Relaxed structures: SnBiSbTe4

In SnBiSbTe4, a fraction x of the Sn atoms was replaced by Ge. Every composition used one cell of 14 atoms with 2 of these sites, and the atoms and the lattice relaxed.

GeBiSbTe4 (C2/m), relaxed in rev-vdW-DF2 (VASP):
{"group": "C2/m", "cell": {"a": 27.565, "b": 4.324, "c": 7.504, "beta": 95.34}, "sites": [["Bi", "4i", 0.1357, 0, 0.7124], ["Ge", "2a", 0, 0, 0], ["Ge", "2d", 0, 0.5, 0.5], ["Sb", "4i", 0.1359, 0.5, 0.2141], ["Te", "4i", 0.0606, 0.5, 0.8555], ["Te", "4i", 0.0613, 0, 0.3522], ["Te", "4i", 0.1991, 0, 0.0752], ["Te", "4i", 0.1995, 0.5, 0.5595]]}
